Relaxed structures: Sn5Si6

Hydrostatic pressure was applied to Sn5Si6. The atoms and the lattice relaxed at each pressure.

Sn5Si6 (C2/c), unstable to distortion according to a learned potential, relaxed in TPSS (VASP):
{"group": "C2/c", "cell": {"a": 9.063, "b": 8.75, "c": 12.142, "beta": 98.28}, "sites": [["Si", "4a", 0, 0, 0], ["Si", "4e", 0, 0.2196, 0.75], ["Si", "8f", 0.0842, 0.4692, 0.8397], ["Si", "8f", 0.1611, 0.0248, 0.6817], ["Sn", "4e", 0, 0.215, 0.25], ["Sn", "8f", 0.0936, 0.3031, 0.5155], ["Sn", "8f", 0.2489, 0.1157, 0.9133]]}

Sn5Si6 (C2/c), unstable to distortion according to a learned potential, relaxed in PBE (CP2K):
{"group": "C2/c", "cell": {"a": 9.176, "b": 8.888, "c": 12.42, "beta": 99.12}, "sites": [["Si", "4a", 0, 0, 0], ["Si", "4e", 0, 0.219, 0.75], ["Si", "8f", 0.0871, 0.4695, 0.8367], ["Si", "8f", 0.1586, 0.0253, 0.683], ["Sn", "4e", 0, 0.2119, 0.25], ["Sn", "8f", 0.0908, 0.3034, 0.5091], ["Sn", "8f", 0.2468, 0.1112, 0.9159]]}

Sn5Si6 (C2/c), at 2 GPa, relaxed in PBEsol (VASP):
{"group": "C2/c", "cell": {"a": 8.962, "b": 8.624, "c": 11.925, "beta": 98.35}, "sites": [["Si", "4a", 0, 0, 0], ["Si", "4e", 0, 0.22, 0.75], ["Si", "8f", 0.0827, 0.4705, 0.8432], ["Si", "8f", 0.1627, 0.0201, 0.6845], ["Sn", "4e", 0, 0.221, 0.25], ["Sn", "8f", 0.0964, 0.3011, 0.5183], ["Sn", "8f", 0.2488, 0.384, 0.0864]]}

Sn5Si6 (C2/c), at 2 GPa, relaxed in PBE (CP2K):
{"group": "C2/c", "cell": {"a": 9.09, "b": 8.784, "c": 12.224, "beta": 98.47}, "sites": [["Si", "4a", 0, 0, 0], ["Si", "4e", 0, 0.2187, 0.75], ["Si", "8f", 0.0853, 0.4688, 0.8385], ["Si", "8f", 0.1601, 0.0236, 0.6823], ["Sn", "4e", 0, 0.2156, 0.25], ["Sn", "8f", 0.0939, 0.3034, 0.5138], ["Sn", "8f", 0.2487, 0.1146, 0.9139]]}

Sn5Si6 (C2/c), at 4 GPa, relaxed in PBEsol (VASP):
{"group": "C2/c", "cell": {"a": 8.901, "b": 8.557, "c": 11.79, "beta": 98.28}, "sites": [["Si", "4a", 0, 0, 0], ["Si", "4e", 0, 0.2194, 0.75], ["Si", "8f", 0.0824, 0.4698, 0.8441], ["Si", "8f", 0.1634, 0.0184, 0.685], ["Sn", "4e", 0, 0.223, 0.25], ["Sn", "8f", 0.098, 0.3006, 0.52], ["Sn", "8f", 0.2476, 0.3829, 0.0868]]}

Sn5Si6 (C2/c), at 4 GPa, relaxed in PBE (CP2K):
{"group": "C2/c", "cell": {"a": 9.023, "b": 8.706, "c": 12.055, "beta": 98.33}, "sites": [["Si", "4a", 0, 0, 0], ["Si", "4e", 0, 0.2185, 0.75], ["Si", "8f", 0.0848, 0.4679, 0.8399], ["Si", "8f", 0.1611, 0.0218, 0.6828], ["Sn", "4e", 0, 0.2184, 0.25], ["Sn", "8f", 0.0959, 0.3029, 0.5161], ["Sn", "8f", 0.2497, 0.3842, 0.0867]]}

Sn5Si6 (C2/c), at 6 GPa, relaxed in PBEsol (VASP):
{"group": "C2/c", "cell": {"a": 8.839, "b": 8.495, "c": 11.687, "beta": 98.33}, "sites": [["Si", "4a", 0, 0, 0], ["Si", "4e", 0, 0.2191, 0.75], ["Si", "8f", 0.082, 0.4697, 0.845], ["Si", "8f", 0.164, 0.0171, 0.6855], ["Sn", "4e", 0, 0.2245, 0.25], ["Sn", "8f", 0.0993, 0.3002, 0.5214], ["Sn", "8f", 0.2466, 0.382, 0.087]]}

Sn5Si6 (C2/c), at 6 GPa, relaxed in PBE (CP2K):
{"group": "C2/c", "cell": {"a": 8.963, "b": 8.64, "c": 11.911, "beta": 98.3}, "sites": [["Si", "4a", 0, 0, 0], ["Si", "4e", 0, 0.2183, 0.75], ["Si", "8f", 0.0846, 0.4673, 0.841], ["Si", "8f", 0.1618, 0.0203, 0.6835], ["Sn", "4e", 0, 0.2205, 0.25], ["Sn", "8f", 0.0975, 0.3023, 0.518], ["Sn", "8f", 0.2483, 0.3833, 0.0869]]}

Sn5Si6 (C2/c), at 8 GPa, relaxed in PBEsol (VASP):
{"group": "C2/c", "cell": {"a": 8.79, "b": 8.441, "c": 11.585, "beta": 98.4}, "sites": [["Si", "4a", 0, 0, 0], ["Si", "4e", 0, 0.2189, 0.75], ["Si", "8f", 0.082, 0.4699, 0.8459], ["Si", "8f", 0.1644, 0.0154, 0.6863], ["Sn", "4e", 0, 0.2264, 0.25], ["Sn", "8f", 0.1008, 0.2997, 0.5234], ["Sn", "8f", 0.2458, 0.3811, 0.087]]}

Sn5Si6 (C2/c), at 8 GPa, relaxed in TPSS (VASP):
{"group": "C2/c", "cell": {"a": 8.802, "b": 8.482, "c": 11.625, "beta": 98.31}, "sites": [["Si", "4a", 0, 0, 0], ["Si", "4e", 0, 0.2188, 0.75], ["Si", "8f", 0.0822, 0.4689, 0.844], ["Si", "8f", 0.1644, 0.0191, 0.6842], ["Sn", "4e", 0, 0.2221, 0.25], ["Sn", "8f", 0.1, 0.3009, 0.5228], ["Sn", "8f", 0.2457, 0.3801, 0.0879]]}

Sn5Si6 (C2/c), at 8 GPa, relaxed in PBE (CP2K):
{"group": "C2/c", "cell": {"a": 8.905, "b": 8.588, "c": 11.778, "beta": 98.27}, "sites": [["Si", "4a", 0, 0, 0], ["Si", "4e", 0, 0.2181, 0.75], ["Si", "8f", 0.0844, 0.4668, 0.842], ["Si", "8f", 0.1623, 0.0188, 0.6843], ["Sn", "4e", 0, 0.2224, 0.25], ["Sn", "8f", 0.0988, 0.3017, 0.5195], ["Sn", "8f", 0.247, 0.3826, 0.0869]]}
